Relaxed structures from a DFT study of interstitial Ru in GaSb (F-43m)

They can include metastable forms and reference structures, such as a clean host or a free molecule. Learned potentials proposed many of the starting structures, and made any amorphous part.

A periodic cell (Ga27RuSb27, charge +2), relaxed in r2SCAN+rVV10:
55
Lattice="9.157 0 -9.157 0 9.157 -9.157 9.157 9.157 0" pbc="T T T"
Sb 10.656 10.692 -16.79
Sb 13.747 13.71 -16.774
Sb 16.769 16.806 -16.788
Ga 9.132 6.147 -15.276
Ga 12.175 9.218 -15.243
Sb 13.793 10.749 -13.755
Sb 16.732 13.698 -13.767
Sb 10.68 7.627 -13.729
Sb 7.625 10.694 -13.723
Sb 10.67 13.752 -13.689
Sb 13.706 16.814 -13.717
Ru 13.722 13.787 -13.612
Ga 9.135 3.054 -12.184
Ga 6.088 6.142 -12.171
Ga 9.124 9.132 -12.234
Ga 15.272 9.191 -12.159
Ga 12.137 12.193 -12.147
Sb 10.677 4.589 -10.685
Sb 7.625 7.609 -10.663
Sb 13.728 7.624 -10.683
Sb 10.666 10.603 -10.681
Sb 4.59 10.699 -10.676
Sb 16.785 10.7 -10.651
Sb 7.628 13.732 -10.679
Sb 13.651 13.729 -10.65
Sb 10.646 16.841 -10.655
Ga 12.18 3.043 -9.157
Ga 6.078 9.148 -9.156
Ga 9.195 12.218 -9.195
Ga 9.125 0.019 -9.128
Ga 6.106 3.066 -9.146
Ga 9.153 6.078 -9.139
Ga 15.275 6.125 -9.15
Ga 3 6.2 -9.119
Ga 12.231 9.137 -9.136
Sb 7.704 10.628 -7.708
Sb 7.61 4.596 -7.606
Sb 10.675 7.616 -7.625
Sb 4.573 7.663 -7.585
Sb 13.705 10.701 -7.622
Sb 10.67 13.736 -7.627
Ga 6.183 12.147 -6.215
Ga 6.116 0.027 -6.123
Ga 3.043 3.075 -6.092
Ga 9.156 3.061 -6.111
Ga 6.087 6.112 -6.08
Ga 12.204 6.121 -6.098
Ga 9.163 9.149 -6.081
Sb 4.571 4.583 -4.57
Sb 7.605 7.652 -4.573
Sb 10.665 10.706 -4.587
Ga 6.099 3.068 -3.053
Ga 3.05 6.102 -3.05
Ga 3.008 0.042 -3.008
Ga 9.132 6.17 -3.002

A periodic cell (Ga27RuSb27, charge +2, atomic moments summing to 1.7 μB), relaxed in r2SCAN+rVV10:
55
Lattice="9.157 0 -9.157 0 9.157 -9.157 9.157 9.157 0" pbc="T T T"
Ga 15.285 15.306 -18.289
Sb 10.678 10.684 -16.782
Sb 13.768 13.724 -16.768
Sb 16.767 16.847 -16.776
Ga 12.181 9.151 -15.27
Ga 18.272 15.308 -15.284
Ga 12.294 15.312 -15.168
Sb 16.745 13.719 -13.773
Sb 10.66 7.612 -13.727
Sb 13.728 10.633 -13.721
Sb 7.645 10.747 -13.707
Ru 13.745 13.618 -13.71
Sb 10.707 13.722 -13.68
Sb 13.726 16.973 -13.724
Ga 15.155 15.314 -12.278
Ga 9.105 3.08 -12.184
Ga 12.192 6.111 -12.196
Ga 9.104 9.135 -12.229
Ga 15.279 9.151 -12.178
Ga 9.175 15.302 -12.166
Ga 12.144 12.142 -12.135
Sb 10.666 4.58 -10.676
Sb 7.583 7.578 -10.703
Sb 13.725 7.615 -10.669
Sb 4.582 10.737 -10.656
Sb 16.78 10.68 -10.666
Sb 7.641 13.747 -10.659
Sb 13.682 13.71 -10.684
Sb 10.68 16.839 -10.673
Sb 10.631 10.583 -10.636
Ga 6.115 3.073 -9.166
Ga 6.059 9.136 -9.183
Ga 12.169 15.299 -9.165
Ga 9.152 0.023 -9.143
Ga 12.183 3.079 -9.125
Ga 9.149 6.117 -9.149
Ga 12.229 9.138 -9.109
Ga 9.142 12.211 -9.144
Sb 7.651 10.582 -7.657
Sb 7.63 4.581 -7.624
Sb 4.567 7.608 -7.626
Sb 10.706 7.577 -7.592
Sb 13.702 10.742 -7.638
Sb 10.648 13.747 -7.636
Ga 6.145 12.148 -6.158
Ga 6.131 0.128 -6.127
Ga 3.03 3.109 -6.095
Ga 9.187 3.082 -6.108
Ga 6.105 6.109 -6.098
Ga 9.187 9.135 -6.068
Sb 4.567 4.6 -4.57
Sb 7.634 7.61 -4.569
Sb 10.642 10.743 -4.584
Ga 2.998 0.119 -3.009
Ga 6.097 3.109 -3.035

A periodic cell (Ga27RuSb27, charge +4), relaxed in r2SCAN+rVV10:
55
Lattice="9.157 0 -9.157 0 9.157 -9.157 9.157 9.157 0" pbc="T T T"
Sb 10.666 10.667 -16.805
Sb 13.759 13.698 -16.768
Sb 16.797 16.798 -16.797
Ga 9.16 6.159 -15.291
Ga 12.194 9.21 -15.276
Sb 16.773 13.695 -13.763
Sb 10.698 7.631 -13.73
Sb 7.628 10.685 -13.73
Sb 13.745 10.75 -13.737
Sb 10.696 13.709 -13.717
Ru 13.737 13.69 -13.725
Sb 13.733 16.805 -13.736
Ga 9.153 3.037 -12.183
Ga 6.099 6.14 -12.209
Ga 12.21 6.117 -12.213
Ga 9.129 9.148 -12.239
Ga 15.285 9.201 -12.186
Ga 12.114 12.183 -12.115
Sb 10.691 4.567 -10.691
Sb 7.639 7.598 -10.678
Sb 13.729 7.626 -10.699
Sb 4.584 10.682 -10.686
Sb 16.806 10.666 -10.662
Sb 7.629 13.715 -10.685
Sb 13.707 13.698 -10.688
Sb 10.673 16.799 -10.671
Sb 10.636 10.588 -10.642
Ga 9.158 0.005 -9.155
Ga 6.131 3.037 -9.157
Ga 12.187 3.038 -9.151
Ga 9.157 6.078 -9.16
Ga 15.294 6.158 -9.158
Ga 6.075 9.143 -9.188
Ga 9.161 12.237 -9.161
Ga 3.022 6.162 -9.149
Ga 12.239 9.151 -9.132
Sb 7.682 10.582 -7.689
Sb 7.623 4.571 -7.624
Sb 4.583 7.632 -7.612
Sb 10.673 7.601 -7.649
Sb 13.729 10.682 -7.628
Sb 10.681 13.716 -7.63
Ga 6.213 12.173 -6.208
Ga 6.136 0.026 -6.133
Ga 9.162 3.041 -6.129
Ga 3.059 3.07 -6.097
Ga 6.102 6.118 -6.102
Ga 12.209 6.153 -6.106
Ga 9.188 9.147 -6.082
Sb 4.577 4.573 -4.58
Sb 7.617 7.63 -4.589
Sb 10.683 10.681 -4.586
Ga 6.095 3.07 -3.061
Ga 3.022 0.026 -3.021
Ga 9.152 6.161 -3.018

A periodic cell (Ga27RuSb27, charge +4, atomic moments summing to 1.6 μB), relaxed in r2SCAN+rVV10:
55
Lattice="9.157 0 -9.157 0 9.157 -9.157 9.157 9.157 0" pbc="T T T"
Sb 13.747 13.715 -16.851
Sb 10.669 10.669 -16.816
Sb 16.789 16.788 -16.799
Ga 9.156 6.151 -15.29
Ga 12.183 9.206 -15.275
Ga 9.174 12.192 -15.283
Sb 16.786 13.708 -13.753
Sb 10.691 7.626 -13.731
Sb 7.628 10.682 -13.734
Sb 13.741 10.725 -13.739
Sb 10.691 13.723 -13.737
Ru 13.726 13.692 -13.743
Sb 13.726 16.802 -13.74
Ga 9.134 9.152 -12.241
Ga 15.293 9.202 -12.183
Ga 18.3 12.193 -12.185
Ga 15.223 15.264 -12.199
Ga 12.173 12.229 -12.113
Sb 10.685 4.571 -10.708
Sb 7.63 7.598 -10.677
Sb 13.739 7.626 -10.708
Sb 10.652 10.613 -10.661
Sb 4.593 10.678 -10.702
Sb 16.803 10.672 -10.651
Sb 7.644 13.711 -10.701
Sb 10.681 16.794 -10.66
Sb 13.73 13.72 -10.599
Ga 9.149 6.069 -9.165
Ga 6.063 9.143 -9.177
Ga 9.166 12.232 -9.16
Ga 9.154 18.306 -9.152
Ga 6.135 3.029 -9.12
Ga 3.019 6.149 -9.123
Ga 12.252 9.153 -9.146
Sb 10.664 7.608 -7.666
Sb 7.666 10.605 -7.682
Sb 7.628 4.572 -7.603
Sb 4.574 7.632 -7.6
Sb 13.719 10.675 -7.61
Sb 10.674 13.714 -7.617
Ga 6.165 12.206 -6.188
Ga 6.135 0.014 -6.13
Ga 3.055 3.071 -6.091
Ga 6.1 6.118 -6.093
Ga 12.233 6.135 -6.13
Ga 9.18 9.156 -6.072
Sb 4.577 4.575 -4.579
Sb 7.623 7.628 -4.582
Sb 10.684 10.683 -4.581
Ga 6.103 3.071 -3.068
Ga 3.059 6.117 -3.06
Ga 3.02 0.016 -3.022
Ga 9.168 6.155 -3.019
Ga 3.028 3.033 -0.027
Ga 6.145 6.14 -0.026

A periodic cell (Ga27RuSb27), relaxed in r2SCAN+rVV10:
55
Lattice="9.157 0 -9.157 0 9.157 -9.157 9.157 9.157 0" pbc="T T T"
Ga 12.21 12.287 -18.216
Ga 15.301 15.271 -18.212
Sb 10.709 10.682 -16.761
Sb 16.756 16.913 -16.76
Sb 13.832 13.675 -16.643
Ga 9.264 12.292 -15.257
Ga 18.202 15.263 -15.308
Ga 12.529 15.37 -14.948
Sb 10.625 7.549 -13.751
Sb 16.637 13.683 -13.819
Sb 13.746 10.464 -13.745
Sb 7.731 10.818 -13.69
Ru 13.735 13.497 -13.727
Sb 13.732 17.345 -13.734
Sb 10.834 13.69 -13.642
Ga 14.928 15.369 -12.527
Ga 12.189 6.077 -12.197
Ga 9.075 9.059 -12.234
Ga 12.186 11.947 -12.184
Ga 18.21 12.282 -12.204
Ga 9.267 15.27 -12.156
Sb 7.493 7.479 -10.816
Sb 13.645 13.675 -10.822
Sb 10.657 4.575 -10.662
Sb 10.642 10.503 -10.652
Sb 16.764 10.675 -10.703
Sb 10.713 16.915 -10.701
Sb 13.747 7.552 -10.642
Sb 4.628 10.815 -10.587
Sb 7.694 13.767 -10.619
Ga 12.167 15.263 -9.258
Ga 9.153 6.166 -9.161
Ga 6.079 9.06 -9.231
Ga 9.161 12.117 -9.164
Ga 15.266 12.282 -9.25
Ga 9.158 0.054 -9.149
Ga 12.236 9.062 -9.089
Sb 7.658 4.574 -7.652
Sb 4.567 7.547 -7.679
Sb 7.681 10.497 -7.68
Sb 13.685 10.814 -7.728
Sb 10.616 13.762 -7.695
Sb 10.812 7.48 -7.514
Ga 6.178 0.335 -6.178
Ga 3.013 3.136 -6.139
Ga 6.124 6.075 -6.118
Ga 3.012 9.04 -6.144
Ga 9.241 9.057 -6.083
Ga 6.15 11.951 -6.141
Sb 4.577 4.585 -4.58
Sb 7.689 7.547 -4.569
Sb 10.58 10.815 -4.624
Ga 2.974 0.335 -2.975
Ga 6.143 3.139 -3.017
Ga 6.152 9.041 -3.018

A periodic cell (Ga27RuSb27, atomic moments summing to 1.8 μB), relaxed in r2SCAN+rVV10:
55
Lattice="9.157 0 -9.157 0 9.157 -9.157 9.157 9.157 0" pbc="T T T"
Sb 10.683 10.68 -16.79
Sb 13.744 13.738 -16.809
Sb 16.792 16.792 -16.792
Ga 12.224 15.26 -15.24
Sb 10.687 7.637 -13.747
Sb 7.641 10.686 -13.747
Sb 13.751 10.697 -13.743
Sb 10.647 13.748 -13.723
Sb 16.807 13.735 -13.742
Sb 13.726 16.835 -13.732
Ru 13.643 13.737 -13.637
Ga 9.144 9.138 -12.223
Ga 12.179 12.181 -12.178
Ga 15.219 15.242 -12.224
Ga 9.154 15.271 -12.194
Sb 10.69 4.575 -10.689
Sb 7.611 7.604 -10.71
Sb 13.744 7.637 -10.696
Sb 4.582 10.693 -10.684
Sb 10.666 10.658 -10.679
Sb 16.8 10.679 -10.679
Sb 7.627 13.736 -10.684
Sb 10.687 16.795 -10.683
Sb 13.719 13.733 -10.635
Ga 6.121 3.038 -9.156
Ga 9.158 6.104 -9.167
Ga 0.01 9.148 -9.159
Ga 6.106 9.141 -9.176
Ga 12.221 9.145 -9.157
Ga 3.048 12.2 -9.155
Ga 9.156 12.213 -9.158
Ga 3.042 6.113 -9.146
Sb 7.634 4.58 -7.639
Sb 4.583 7.632 -7.631
Sb 10.699 7.614 -7.631
Sb 7.646 10.653 -7.648
Sb 13.737 10.682 -7.636
Sb 10.682 13.732 -7.629
Ga 6.121 0.006 -6.119
Ga 3.062 3.05 -6.102
Ga 9.165 3.051 -6.119
Ga 0.003 6.109 -6.114
Ga 6.11 6.098 -6.107
Ga 9.174 9.139 -6.102
Ga 3.063 9.166 -6.11
Ga 6.14 12.207 -6.137
Sb 4.578 4.581 -4.575
Sb 7.633 7.629 -4.578
Sb 10.683 10.689 -4.582
Ga 6.111 3.048 -3.062
Ga 3.051 6.108 -3.055
Ga 6.12 9.168 -3.055
Ga 3.038 0.022 -3.037
Ga 0.004 3.043 -3.045
Ga 6.115 6.114 -0.005

A periodic cell (Ga27RuSb27, charge -2), relaxed in r2SCAN+rVV10:
55
Lattice="9.157 0 -9.157 0 9.157 -9.157 9.157 9.157 0" pbc="T T T"
Sb 13.798 13.556 -16.974
Sb 10.625 10.756 -16.702
Sb 16.533 16.756 -16.579
Ga 12.328 15.08 -15.463
Ga 9.25 12.392 -15.086
Sb 13.815 10.516 -13.888
Sb 16.956 13.563 -13.88
Sb 10.677 7.613 -13.764
Sb 7.636 10.729 -13.736
Sb 13.668 16.475 -13.662
Sb 10.923 13.903 -13.602
Ga 12.318 12.039 -12.386
Ga 15.506 15.094 -12.373
Ga 9.151 9.16 -12.228
Ga 6.176 12.26 -12.165
Ga 12.096 18.164 -12.126
Ga 9.422 15.538 -11.905
Ru 11.854 15.714 -11.78
Sb 13.668 13.834 -11.002
Sb 7.65 7.566 -10.75
Sb 4.598 10.609 -10.805
Sb 10.732 10.686 -10.751
Sb 10.69 4.55 -10.703
Sb 13.737 7.629 -10.69
Sb 16.611 10.822 -10.694
Sb 7.744 13.838 -10.701
Sb 10.594 17.387 -10.097
Ga 3.025 12.053 -9.267
Ga 12.064 15.319 -9.331
Ga 5.925 3.271 -9.194
Ga 9.163 6.086 -9.153
Ga 6.07 9.069 -9.231
Ga 12.206 9.169 -9.159
Ga 9.186 12.194 -9.207
Ga 6.122 15.23 -9.194
Ga 8.666 0.265 -8.819
Sb 4.568 7.512 -7.71
Sb 7.696 10.557 -7.737
Sb 10.708 13.758 -7.707
Sb 7.643 4.573 -7.607
Sb 10.744 7.58 -7.64
Sb 13.717 10.723 -7.629
Ga 3.038 9.059 -6.228
Ga 6.173 12.093 -6.221
Ga 9.186 15.253 -6.184
Ga 6.161 6.149 -6.079
Ga 9.2 9.098 -6.095
Ga 12.182 12.233 -6.113
Ga 5.862 0.028 -5.857
Sb 4.613 4.577 -4.589
Sb 10.754 10.607 -4.576
Sb 7.752 7.572 -4.493
Ga 3.067 6.085 -3.076
Ga 6.152 9.1 -3.08
Ga 9.222 12.103 -3.05

A periodic cell (Ga27RuSb27, charge -1, atomic moments summing to 0.8 μB), relaxed in r2SCAN+rVV10:
55
Lattice="9.157 0 -9.157 0 9.157 -9.157 9.157 9.157 0" pbc="T T T"
Sb 13.844 13.583 -16.977
Sb 10.649 10.814 -16.654
Sb 16.588 16.792 -16.626
Ga 12.347 15.102 -15.488
Ga 9.199 12.422 -15.074
Sb 13.833 10.502 -13.886
Sb 16.924 13.61 -13.877
Sb 10.684 7.61 -13.766
Sb 7.635 10.72 -13.718
Sb 13.653 16.54 -13.689
Sb 10.994 13.856 -13.632
Ga 12.337 11.992 -12.366
Ga 15.464 15.138 -12.374
Ga 9.16 9.148 -12.233
Ga 6.148 12.236 -12.163
Ga 12.042 18.193 -12.131
Ga 9.399 15.499 -11.934
Ru 11.833 15.698 -11.771
Sb 13.671 13.809 -10.991
Sb 7.644 7.573 -10.752
Sb 4.57 10.598 -10.786
Sb 10.695 4.56 -10.704
Sb 13.749 7.618 -10.696
Sb 10.735 10.661 -10.744
Sb 16.624 10.837 -10.708
Sb 7.754 13.788 -10.714
Sb 10.564 17.297 -10.083
Ga 12.055 15.252 -9.279
Ga 5.933 3.249 -9.176
Ga 9.164 6.091 -9.171
Ga 6.066 9.066 -9.229
Ga 12.217 9.146 -9.165
Ga 3.03 12.092 -9.245
Ga 9.184 12.159 -9.2
Ga 6.166 15.244 -9.22
Ga 8.718 0.355 -8.812
Sb 4.555 7.512 -7.713
Sb 7.684 10.547 -7.726
Sb 10.688 13.713 -7.677
Sb 7.633 4.599 -7.621
Sb 10.737 7.577 -7.649
Sb 13.7 10.718 -7.636
Ga 3.034 9.066 -6.221
Ga 6.181 12.098 -6.208
Ga 9.188 15.268 -6.186
Ga 3.035 3.06 -6.09
Ga 6.144 6.151 -6.077
Ga 9.197 9.088 -6.099
Ga 5.91 0.042 -5.922
Sb 4.61 4.572 -4.583
Sb 10.71 10.625 -4.577
Sb 7.751 7.566 -4.501
Ga 3.07 6.086 -3.077
Ga 6.166 9.094 -3.067
Ga 9.202 12.153 -3.061

A periodic cell (Ga27RuSb27, charge +1, atomic moments summing to 1 μB), relaxed in r2SCAN+rVV10:
55
Lattice="9.157 0 -9.157 0 9.157 -9.157 9.157 9.157 0" pbc="T T T"
Ga 15.281 15.285 -18.279
Sb 10.686 10.685 -16.769
Sb 16.763 16.849 -16.776
Sb 13.774 13.721 -16.737
Ga 9.2 12.24 -15.25
Ga 18.244 15.289 -15.27
Ga 12.266 15.328 -15.195
Sb 16.686 13.707 -13.779
Sb 10.651 7.598 -13.729
Sb 13.749 10.589 -13.737
Sb 7.653 10.741 -13.711
Sb 10.724 13.748 -13.677
Ru 13.749 13.785 -13.66
Sb 13.715 16.974 -13.723
Ga 12.19 6.094 -12.195
Ga 9.132 9.143 -12.225
Ga 12.211 12.126 -12.199
Ga 18.239 12.241 -12.19
Ga 9.179 15.292 -12.153
Ga 15.169 15.364 -12.228
Sb 10.661 4.574 -10.675
Sb 7.613 7.604 -10.691
Sb 13.726 7.602 -10.665
Sb 10.671 10.63 -10.679
Sb 4.583 10.732 -10.652
Sb 16.766 10.679 -10.669
Sb 7.64 13.744 -10.655
Sb 13.672 13.729 -10.689
Sb 10.671 16.855 -10.664
Ga 6.104 3.079 -9.174
Ga 6.068 9.131 -9.174
Ga 9.163 12.188 -9.167
Ga 12.153 15.296 -9.158
Ga 9.145 0.036 -9.133
Ga 12.192 3.077 -9.116
Ga 9.151 6.099 -9.142
Ga 12.228 9.148 -9.14
Sb 7.661 10.602 -7.673
Sb 7.631 4.578 -7.617
Sb 4.571 7.6 -7.632
Sb 10.704 7.606 -7.618
Sb 13.7 10.745 -7.644
Sb 10.633 13.746 -7.63
Ga 6.123 0.12 -6.126
Ga 3.023 3.096 -6.098
Ga 6.103 6.094 -6.091
Ga 3.02 9.116 -6.115
Ga 9.177 9.129 -6.085
Ga 6.121 12.086 -6.148
Sb 4.566 4.588 -4.567
Sb 7.648 7.601 -4.569
Sb 10.623 10.746 -4.587
Ga 2.99 0.121 -3.012
Ga 6.104 3.089 -3.035
Ga 6.13 9.111 -3.018

A periodic cell (Ga27RuSb27, charge +1, atomic moments summing to 2.5 μB), relaxed in r2SCAN+rVV10:
55
Lattice="9.157 0 -9.157 0 9.157 -9.157 9.157 9.157 0" pbc="T T T"
Sb 10.662 10.705 -16.787
Sb 13.746 13.739 -16.818
Sb 16.783 16.812 -16.781
Ga 9.162 6.143 -15.273
Ga 12.19 9.206 -15.255
Ga 12.237 15.251 -15.21
Sb 10.685 7.65 -13.728
Sb 7.617 10.701 -13.723
Sb 13.727 10.725 -13.72
Ru 13.732 13.627 -13.718
Sb 10.627 13.743 -13.706
Sb 16.822 13.742 -13.741
Sb 13.723 16.851 -13.723
Ga 9.159 3.049 -12.187
Ga 12.201 6.12 -12.201
Ga 9.117 9.141 -12.219
Ga 15.258 9.201 -12.184
Ga 15.206 15.245 -12.237
Ga 12.125 12.235 -12.128
Sb 10.678 4.588 -10.679
Sb 7.597 7.596 -10.692
Sb 13.729 7.644 -10.683
Sb 4.572 10.699 -10.678
Sb 16.788 10.703 -10.66
Sb 7.623 13.742 -10.679
Sb 10.664 16.813 -10.666
Sb 10.642 10.624 -10.649
Sb 13.702 13.738 -10.626
Ga 12.189 3.053 -9.156
Ga 9.148 6.108 -9.151
Ga 15.278 6.141 -9.157
Ga 6.076 9.144 -9.173
Ga 9.147 0.016 -9.143
Ga 6.108 3.052 -9.134
Ga 3.021 6.149 -9.132
Ga 12.216 9.142 -9.122
Ga 9.148 12.235 -9.148
Sb 7.615 4.596 -7.619
Sb 10.688 7.596 -7.604
Sb 4.563 7.655 -7.607
Sb 7.646 10.627 -7.649
Sb 13.72 10.696 -7.619
Sb 10.676 13.741 -7.622
Ga 6.17 12.234 -6.16
Ga 6.112 0.026 -6.11
Ga 3.05 3.07 -6.09
Ga 9.135 3.057 -6.11
Ga 6.091 6.122 -6.095
Ga 9.172 9.145 -6.077
Sb 4.569 4.598 -4.57
Sb 7.603 7.654 -4.568
Sb 10.678 10.697 -4.576
Ga 3.022 0.027 -3.021
Ga 6.09 3.071 -3.048
Ga 9.133 6.151 -3.024

A periodic cell (Ga27RuSb27, charge +3, atomic moments summing to 2.5 μB), relaxed in r2SCAN+rVV10:
55
Lattice="9.157 0 -9.157 0 9.157 -9.157 9.157 9.157 0" pbc="T T T"
Ga 15.283 15.299 -18.295
Sb 10.665 10.669 -16.782
Sb 13.743 13.721 -16.79
Sb 16.773 16.821 -16.776
Ga 9.14 6.151 -15.283
Ga 12.177 9.154 -15.275
Ga 12.266 15.324 -15.19
Sb 16.781 13.73 -13.753
Sb 10.669 7.616 -13.723
Sb 13.729 10.622 -13.724
Sb 7.632 10.726 -13.708
Ru 13.736 13.644 -13.712
Sb 10.672 13.727 -13.707
Sb 13.719 16.95 -13.727
Ga 15.183 15.327 -12.267
Ga 9.117 3.066 -12.177
Ga 12.197 6.117 -12.196
Ga 9.121 9.153 -12.232
Ga 15.281 9.154 -12.174
Ga 12.166 12.169 -12.157
Sb 10.672 4.576 -10.68
Sb 7.611 7.597 -10.678
Sb 13.726 7.614 -10.671
Sb 4.577 10.722 -10.666
Sb 16.782 10.672 -10.663
Sb 7.631 13.736 -10.67
Sb 13.705 13.723 -10.662
Sb 10.673 16.822 -10.672
Sb 10.64 10.611 -10.64
Ga 6.117 3.06 -9.159
Ga 3.017 6.149 -9.158
Ga 6.053 9.15 -9.175
Ga 9.145 0.009 -9.144
Ga 12.171 3.057 -9.132
Ga 9.146 6.097 -9.146
Ga 12.242 9.157 -9.121
Ga 9.147 12.234 -9.144
Sb 7.646 10.608 -7.658
Sb 7.619 4.576 -7.615
Sb 4.57 7.613 -7.62
Sb 10.677 7.601 -7.622
Sb 13.709 10.728 -7.624
Sb 10.665 13.741 -7.631
Ga 6.135 0.098 -6.131
Ga 3.039 3.105 -6.09
Ga 9.167 3.061 -6.113
Ga 6.101 6.117 -6.093
Ga 9.175 9.156 -6.058
Ga 6.135 12.17 -6.128
Sb 4.567 4.598 -4.567
Sb 7.627 7.616 -4.57
Sb 10.654 10.734 -4.581
Ga 2.994 0.099 -3.008
Ga 6.09 3.1 -3.042
Ga 9.161 6.146 -3.014

A periodic cell (Ga27RuSb27, charge +3, atomic moments summing to 3.8 μB), relaxed in r2SCAN+rVV10:
55
Lattice="9.157 0 -9.157 0 9.157 -9.157 9.157 9.157 0" pbc="T T T"
Sb 10.671 10.692 -16.782
Sb 13.74 13.736 -16.824
Sb 16.789 16.811 -16.786
Ga 9.17 6.154 -15.287
Ga 12.186 9.189 -15.261
Sb 10.69 7.637 -13.726
Sb 7.617 10.689 -13.719
Sb 13.725 10.72 -13.724
Sb 10.619 13.74 -13.713
Ru 13.712 13.694 -13.738
Sb 16.842 13.74 -13.739
Sb 13.722 16.841 -13.727
Ga 9.17 3.05 -12.181
Ga 12.21 6.121 -12.204
Ga 9.126 9.142 -12.234
Ga 15.264 9.189 -12.18
Ga 15.232 15.263 -12.222
Ga 12.137 12.232 -12.129
Sb 10.685 4.586 -10.681
Sb 7.622 7.613 -10.668
Sb 13.73 7.635 -10.684
Sb 4.577 10.689 -10.679
Sb 16.78 10.699 -10.671
Sb 7.622 13.728 -10.671
Sb 10.659 16.813 -10.661
Sb 10.639 10.621 -10.648
Sb 13.704 13.739 -10.616
Ga 12.184 3.048 -9.16
Ga 15.29 6.146 -9.159
Ga 6.057 9.14 -9.166
Ga 9.142 0.046 -9.146
Ga 6.113 3.055 -9.131
Ga 9.142 6.088 -9.15
Ga 3.003 6.154 -9.127
Ga 12.239 9.151 -9.13
Ga 9.149 12.228 -9.144
Sb 7.643 10.62 -7.654
Sb 7.61 4.586 -7.61
Sb 4.562 7.637 -7.603
Sb 10.654 7.625 -7.64
Sb 13.718 10.694 -7.616
Sb 10.672 13.729 -7.622
Ga 6.117 0.04 -6.119
Ga 9.133 3.049 -6.115
Ga 3.045 3.08 -6.091
Ga 6.088 6.123 -6.087
Ga 12.208 6.132 -6.082
Ga 9.161 9.148 -6.053
Ga 6.175 12.233 -6.145
Sb 4.571 4.576 -4.569
Sb 7.601 7.638 -4.563
Sb 10.681 10.688 -4.578
Ga 3.018 0.039 -3.016
Ga 6.095 3.076 -3.045
Ga 9.13 6.15 -3.005

A periodic cell (Ga27RuSb27, charge +3, atomic moments summing to 0.8 μB), relaxed in r2SCAN+rVV10:
55
Lattice="9.157 0 -9.157 0 9.157 -9.157 9.157 9.157 0" pbc="T T T"
Sb 10.66 10.694 -16.79
Sb 13.755 13.707 -16.799
Sb 16.775 16.804 -16.793
Ga 9.135 6.157 -15.278
Ga 12.182 9.229 -15.247
Sb 16.742 13.697 -13.775
Sb 10.682 7.631 -13.729
Sb 7.62 10.687 -13.725
Sb 13.765 10.763 -13.737
Sb 10.671 13.747 -13.695
Sb 13.707 16.807 -13.72
Ru 13.727 13.761 -13.627
Ga 9.13 3.063 -12.185
Ga 6.079 6.136 -12.177
Ga 12.206 6.119 -12.206
Ga 9.121 9.145 -12.232
Ga 15.27 9.212 -12.169
Ga 12.126 12.218 -12.121
Sb 10.677 4.583 -10.688
Sb 7.624 7.595 -10.669
Sb 13.731 7.629 -10.687
Sb 10.65 10.6 -10.661
Sb 4.582 10.686 -10.685
Sb 7.63 13.73 -10.684
Sb 16.786 10.697 -10.648
Sb 13.669 13.728 -10.63
Sb 10.65 16.827 -10.649
Ga 12.184 3.048 -9.164
Ga 15.282 6.138 -9.158
Ga 6.072 9.147 -9.172
Ga 9.174 12.233 -9.176
Ga 9.135 0.028 -9.131
Ga 6.106 3.063 -9.134
Ga 9.15 6.083 -9.14
Ga 3.004 6.189 -9.118
Ga 12.23 9.148 -9.131
Sb 7.689 10.6 -7.696
Sb 7.61 4.587 -7.602
Sb 10.681 7.598 -7.628
Sb 4.569 7.656 -7.589
Sb 13.708 10.689 -7.613
Sb 10.666 13.73 -7.62
Ga 6.183 12.167 -6.221
Ga 6.116 0.021 -6.119
Ga 3.044 3.08 -6.089
Ga 9.157 3.064 -6.107
Ga 6.089 6.127 -6.083
Ga 12.221 6.117 -6.104
Ga 9.177 9.149 -6.081
Sb 4.571 4.581 -4.569
Sb 7.606 7.65 -4.571
Sb 10.665 10.698 -4.581
Ga 6.097 3.074 -3.053
Ga 3.004 0.035 -3.013
Ga 9.139 6.175 -3.007

A periodic cell (Ga27RuSb27, charge +2), relaxed in r2SCAN+rVV10:
55
Lattice="9.157 0 -9.157 0 9.157 -9.157 9.157 9.157 0" pbc="T T T"
Ga 18.294 18.297 -18.295
Ga 15.252 15.36 -18.183
Sb 10.755 10.632 -16.861
Sb 13.731 13.703 -16.731
Sb 16.825 16.834 -16.667
Ga 9.197 6.096 -15.209
Ga 6.125 9.258 -15.165
Ga 15.278 12.189 -15.222
Sb 10.573 13.622 -13.754
Sb 10.725 7.638 -13.719
Sb 13.734 10.657 -13.731
Sb 7.767 10.827 -13.715
Sb 16.817 13.712 -13.724
Sb 13.745 16.765 -13.73
Ga 9.22 9.2 -12.189
Ga 12.169 12.16 -12.2
Ga 15.278 15.237 -12.226
Ga 12.196 18.249 -12.218
Ga 9.185 15.293 -12.06
Ga 6.047 12.214 -12.027
Sb 10.756 4.541 -10.758
Sb 7.643 7.643 -10.747
Sb 4.562 10.575 -10.657
Sb 16.82 10.622 -10.739
Sb 13.722 13.711 -10.737
Sb 13.742 7.62 -10.631
Sb 10.715 10.657 -10.605
Sb 10.72 16.742 -10.593
Sb 7.575 13.672 -10.482
Ga 9.203 6.091 -9.299
Ga 15.23 12.127 -9.271
Ga 3.104 12.225 -9.18
Ga 3.112 6.032 -9.112
Ga 6.174 9.127 -9.139
Ga 12.221 9.123 -9.097
Ga 9.226 12.172 -9.05
Sb 7.635 4.547 -7.838
Sb 10.656 7.565 -7.663
Sb 4.62 7.602 -7.634
Sb 7.641 10.637 -7.565
Sb 13.769 10.662 -7.638
Sb 10.74 13.721 -7.55
Ga 9.177 3.058 -6.32
Ga 6.205 6.03 -6.21
Ga 3.134 3.016 -6.076
Ga 12.159 6.122 -6.083
Ga 3.084 9.134 -6.111
Ga 9.202 9.086 -6.093
Sb 4.696 4.589 -4.577
Sb 7.615 7.521 -4.561
Sb 10.718 10.634 -4.578
Ru 7.718 4.558 -4.127
Ga 3.129 6.121 -3.053
Ga 9.191 12.173 -3.076
Ga 6.081 9.104 -3.044
